Magnetic moments of Na3BiMn2O6 (Fddd)

The starting structure is that of Na3Ca2BiO6 (Fddd), with Ca replaced by Mn.

VASP relaxed the atoms and the lattice in PBE+U, with PBE PAW potentials (O, Na_pv, Mn_pv, Bi), a 520 eV cutoff, Gaussian smearing of 0.05 eV, U = 3.9 eV on Mn d and 4×4×4 k-points along the computed cell's own vectors. r2SCAN was run once at that geometry, with no U, from the same starting spins. The spins are collinear and spin–orbit coupling is left out, so no moment has an orbital part. An atom's moment is the part within a sphere round it, so the atoms' moments needn't add up to the cell's. In a test, such moments on V to Ni lay typically 0.2 to 0.4 μB from measured ordered moments. In a test, a search of spin orders like the one below ended with antiparallel spins for three in four known antiferromagnets, and with parallel ones for seven in eight ferromagnets.

Computing times, on virtual CPUs of a shared server
Method | k-points | Work | Runs | Total CPU time
PBE+U (VASP) | 4×4×4 | 1 cell of 24 atoms, relaxed | 6 | 2.1 h
r2SCAN (VASP) | 4×4×4 | 1 cell of 24 atoms, fixed geometry | 1 | 39 min
A total includes any relaxation, mostly from another method's geometry, and further runs for band edges, spin states, other properties or references, whose cells and meshes can differ.

The PBE+U formation energy is against the pure elements, each relaxed by the same method but with no U on Mn. It includes the fitted corrections of Wang et al. (2021) that the Materials Project uses: −0.687 eV for each O and −1.668 eV for each Mn. In a test on known compounds, such values lay typically 0.05 eV per atom from measured enthalpies, and over 0.18 in one case of ten. It doesn't show whether the crystal is stable against other compounds.

The crystal is orthorhombic (Fddd). Its 24-atom cell in extended XYZ format, in Å:
24
Lattice="3.3205 4.6695 0 -3.3205 4.6695 0 3.3205 0 9.7846" pbc="T T T"
O 0.168 2.212 3.32
O 3.152 2.212 6.465
O 3.489 7.127 6.465
O 5.149 4.792 8.212
O 0 2.161 0
O 1.828 4.547 1.572
O 1.66 0.174 4.892
O 1.66 4.496 4.892
O 1.492 4.547 8.212
O -1.828 4.792 1.572
O -0.168 7.127 3.32
O 0 7.178 0
Na 1.66 7.004 1.723
Na 1.66 7.004 8.061
Na 0 4.67 3.169
Na 3.321 4.67 6.616
Na 0 4.67 0
Na 1.66 7.004 4.892
Mn 1.66 2.335 1.595
Mn 0 4.67 6.487
Mn 1.66 2.335 8.19
Mn 3.321 4.67 3.297
Bi 1.66 2.335 4.892
Bi 0 0 0

Spin moments in μB, in the same order of atoms:
PBE+U: 0.00 0.00 0.00 0.00 0.00 0.00 0.00 0.00 0.00 0.00 0.00 0.00 0.00 0.00 0.00 0.00 0.00 0.00 4.60 4.60 −4.60 −4.60 0.00 0.00
r2SCAN: 0.00 0.00 0.00 0.00 0.00 0.00 0.00 0.00 0.00 0.00 0.00 0.00 0.00 0.00 0.00 0.00 0.00 0.00 4.50 4.50 −4.50 −4.50 0.00 0.00

Property | Method and value
Net spin moment of the 24-atom cell | PBE+U gives 0.00 μB, r2SCAN gives 0.00 μB
Formation energy | PBE+U gives −1.836 eV/atom
Volume | PBE+U gives 12.64 Å³ per atom

In PBE+U the state given has antiparallel spins that cancel, and a gap at the computed k-points. Its spins started with sizes of 5 μB on Mn. The crystal was first relaxed from a start with parallel spins, and two other patterns of signs were then tried at that geometry. The lower lay 13 meV per atom of Mn below the first state, so it was relaxed in its turn and is the one given. The first had parallel spins, with a net moment of 19.99 μB for this cell. An order that wasn't tried may lie lower. The relaxation kept the symmetry of the atoms and their starting spins. Any distortions of under 0.02 Å were then averaged out.